Crystal record: Ba2ScBiPb2O9 (Cmmm)

This crystal was modelled from Ba2ScBiTi2O9 (Cmmm) by replacing Ti by Pb.

We optimised the atoms and lattice with plane-wave HSE06 in VASP, keeping the symmetry. For comparison we relaxed it with r2SCAN (VASP) and the machine-learned potential SevenNet-0+D3(BJ).

Computing times, on virtual CPUs of a shared Intel Xeon server
Method | k-points | One run
HSE06 (VASP) | 2×2×3 | 14 min on 16 CPUs
r2SCAN (VASP) | 5×5×7 | 3.9 min on 12 CPUs
mTASK (VASP) | 5×5×7 | 25 min on 6 CPUs
SevenNet-0+D3(BJ) | n/a | under 1 s on 1 CPU
One run is the wall time to compute the 15-atom cell from scratch, at fixed geometry with those k-points, plus any analysis of its bands, orbitals and charges, which differs between methods. Semilocal runs correct the energies, forces and stresses of HSE06 (VASP) for a coarse k-mesh, and a single run's time leaves them out.

A machine-learned potential finds that this structure, once disturbed, distorts and gains at least 112 meV per atom. Spin-orbit coupling is left out of the properties listed below, though the crystal holds Bi and Pb. The HSE06 k-mesh is coarse, which can put its gap about 0.1 eV off.

data_Ba2ScBiPb2O9
_symmetry_space_group_name_H-M 'Cmmm'
_symmetry_Int_Tables_number 65
_cell_length_a 5.905
_cell_length_b 17.809
_cell_length_c 4.22
_cell_angle_alpha 90
_cell_angle_beta 90
_cell_angle_gamma 90
loop_
_atom_site_label
_atom_site_fract_x
_atom_site_fract_y
_atom_site_fract_z
O1 0 0.5 0
O2 0.25 0.25 0.5
O3 0 0.1435 0
O4 0.246 0.0787 0.5
Sc1 0 0.5 0.5
Pb1 0 0.1641 0.5
Ba1 0 0.3463 0
Bi1 0 0 0

Sc has 6 O at 2.05 to 2.11 Å; Pb has 6 O at 2.10 to 2.14 Å.

Property | HSE06 | r2SCAN | SevenNet-0+D3(BJ)
Band gap (eV) | 2.21 | 1.23 | n/a
Formation energy (eV/atom) | −1.844 | −2.038 | −1.939
Volume per atom (Å³) | 14.79 | 15.01 | 15.19
Harmonic-mean electron mass (m_e) | n/a | 0.437 | n/a
Harmonic-mean hole mass (m_e) | n/a | 1.66 | n/a

In HSE06 the gap is indirect; the conduction edge is mainly Pb s and O p.

At 0 K, SevenNet-0+D3(BJ) finds it unstable, with imaginary vibration at the zone centre (down to 195i cm⁻¹).